Relaxed structures: Ni3S

Hydrostatic pressure was applied to Ni3S. The atoms and the lattice relaxed at each pressure.

Ni3S (C2/m), relaxed in SOGGA (VASP):
{"group": "C2/m", "cell": {"a": 7.832, "b": 3.454, "c": 6.854, "beta": 103.1}, "sites": [["Ni", "4i", 0.0157, 0, 0.3199], ["Ni", "4i", 0.1643, 0.5, 0.5533], ["Ni", "4i", 0.1919, 0.5, 0.1877], ["S", "4i", 0.1042, 0.5, 0.8463]]}

Ni3S (C2/m), at 5 GPa, relaxed in r2SCAN (VASP):
{"group": "C2/m", "cell": {"a": 7.843, "b": 3.465, "c": 6.863, "beta": 103.27}, "sites": [["Ni", "4i", 0.0155, 0, 0.3212], ["Ni", "4i", 0.1651, 0.5, 0.5524], ["Ni", "4i", 0.1897, 0.5, 0.1865], ["S", "4i", 0.1038, 0.5, 0.843]]}

Ni3S (C2/m), at 5 GPa, relaxed in PBEsol (VASP):
{"group": "C2/m", "cell": {"a": 7.8, "b": 3.434, "c": 6.825, "beta": 103.0}, "sites": [["Ni", "4i", 0.0163, 0, 0.3196], ["Ni", "4i", 0.1642, 0.5, 0.5529], ["Ni", "4i", 0.1922, 0.5, 0.1868], ["S", "4i", 0.1048, 0.5, 0.847]]}

Ni3S (C2/m), at 5 GPa, relaxed in SOGGA (VASP):
{"group": "C2/m", "cell": {"a": 7.773, "b": 3.417, "c": 6.797, "beta": 102.84}, "sites": [["Ni", "4i", 0.0166, 0, 0.3191], ["Ni", "4i", 0.1639, 0.5, 0.5529], ["Ni", "4i", 0.1933, 0.5, 0.1865], ["S", "4i", 0.1047, 0.5, 0.8479]]}

Ni3S (C2/m), at 10 GPa, relaxed in r2SCAN (VASP):
{"group": "C2/m", "cell": {"a": 7.782, "b": 3.427, "c": 6.808, "beta": 102.94}, "sites": [["Ni", "4i", 0.0166, 0, 0.3204], ["Ni", "4i", 0.1647, 0.5, 0.5519], ["Ni", "4i", 0.1915, 0.5, 0.1849], ["S", "4i", 0.1042, 0.5, 0.8445]]}

Ni3S (C2/m), at 10 GPa, relaxed in PBEsol (VASP):
{"group": "C2/m", "cell": {"a": 7.745, "b": 3.401, "c": 6.772, "beta": 102.77}, "sites": [["Ni", "4i", 0.0171, 0, 0.3188], ["Ni", "4i", 0.1639, 0.5, 0.5526], ["Ni", "4i", 0.1934, 0.5, 0.1859], ["S", "4i", 0.1051, 0.5, 0.8484]]}

Ni3S (C2/m), at 10 GPa, relaxed in SOGGA (VASP):
{"group": "C2/m", "cell": {"a": 7.721, "b": 3.386, "c": 6.746, "beta": 102.63}, "sites": [["Ni", "4i", 0.0174, 0, 0.3183], ["Ni", "4i", 0.1636, 0.5, 0.5526], ["Ni", "4i", 0.1943, 0.5, 0.1857], ["S", "4i", 0.105, 0.5, 0.8492]]}

Ni3S (C2/m), at 15 GPa, relaxed in r2SCAN (VASP):
{"group": "C2/m", "cell": {"a": 7.731, "b": 3.395, "c": 6.757, "beta": 102.64}, "sites": [["Ni", "4i", 0.0176, 0, 0.3196], ["Ni", "4i", 0.1643, 0.5, 0.5517], ["Ni", "4i", 0.193, 0.5, 0.1838], ["S", "4i", 0.1044, 0.5, 0.8457]]}

Ni3S (C2/m), at 15 GPa, relaxed in PBEsol (VASP):
{"group": "C2/m", "cell": {"a": 7.696, "b": 3.372, "c": 6.725, "beta": 102.58}, "sites": [["Ni", "4i", 0.0178, 0, 0.3181], ["Ni", "4i", 0.1636, 0.5, 0.5524], ["Ni", "4i", 0.1944, 0.5, 0.1853], ["S", "4i", 0.1054, 0.5, 0.8495]]}

Ni3S (C2/m), at 15 GPa, relaxed in SOGGA (VASP):
{"group": "C2/m", "cell": {"a": 7.674, "b": 3.36, "c": 6.698, "beta": 102.43}, "sites": [["Ni", "4i", 0.0181, 0, 0.3177], ["Ni", "4i", 0.1633, 0.5, 0.5524], ["Ni", "4i", 0.1953, 0.5, 0.1851], ["S", "4i", 0.1051, 0.5, 0.8502]]}
